Crystal record: Hf4ZrC4N (Imm2)

Hf4ZrC4N was built from Hf4ZrN5 (Immm; itself made from HfN by substitution) by replacing 80% of the N by C in an ordered pattern.

Method
Structure relaxed by r2SCAN in the program VASP. Relaxed separately: the machine-learned potential PET-MAD-S 1.6.

Computing times, on virtual CPUs of a shared Intel Xeon server
Method | k-points | One run
r2SCAN (VASP) | 9×9×9 | not given
r2SCAN (GPAW) | 9×9×9 | 39 min on 8 CPUs
PET-MAD-S 1.6 | n/a | under 1 s on 1 CPU
One run is the wall time to compute the 10-atom cell from scratch, at fixed geometry with those k-points, plus any analysis of its bands, orbitals and charges, which differs between methods.

The density of states is a broadened average over interpolated bands, and can be 20% or more from the value at the Fermi level itself.

Structure
The crystal is orthorhombic (Imm2). Its primitive cell in extended XYZ format, in Å:
10
Lattice="0 -3.2743 0 -4.6199 0 0 2.31 1.6371 -8.1891" pbc="T T T"
C 0 -1.637 -1.695
C 0 -1.637 -8.157
C -2.31 0 -6.502
C -2.31 0 -3.296
N 0 -1.637 -4.915
Zr -2.31 -1.637 -8.189
Hf -2.31 -1.637 -1.645
Hf 0 0 -6.573
Hf -2.31 -1.637 -4.909
Hf 0 0 -3.254

Stability
At 0 K, PET-MAD-S 1.6 finds no imaginary vibration in a supercell of 80 atoms. Its r2SCAN energy of mixing from Hf4ZrN5 and Hf4ZrC5 in the Immm structure is −53 meV/atom.

Properties
Property | Method and value
Volume per atom (Å³) | r2SCAN gives 12.39, PET-MAD-S 1.6 gives 12.46
Bulk modulus (GPa) | PET-MAD-S 1.6 gives 220
Density of states within 0.4 eV of E_F (states/eV per atom) | r2SCAN gives 0.14

It has no band gap in r2SCAN, and the states at the Fermi level are mainly Hf d and C p.